Relaxed structures: HfW2

In HfW2, every W atom was replaced by Ni or Mo. Each began in the structure of HfW2, and the atoms and the lattice relaxed within its symmetry.

HfW2 (Fd-3m), relaxed in PBEsol (VASP):
{"group": "Fd-3m", "origin": 2, "cell": {"a": 7.543}, "sites": [["Hf", "8b", 0.125, 0.125, 0.625], ["W", "16c", 0, 0, 0]]}

HfMo2 (Fd-3m), relaxed in PBEsol (VASP):
{"group": "Fd-3m", "origin": 2, "cell": {"a": 7.493}, "sites": [["Hf", "8b", 0.125, 0.125, 0.625], ["Mo", "16c", 0, 0, 0]]}

HfNi2 (Fd-3m), held on the lattice of HfW2, spin-polarized, relaxed in PBEsol (VASP):
{"group": "Fd-3m", "origin": 2, "cell": {"a": 7.543}, "sites": [["Hf", "8b", 0.125, 0.125, 0.625], ["Ni", "16c", 0, 0, 0]]}
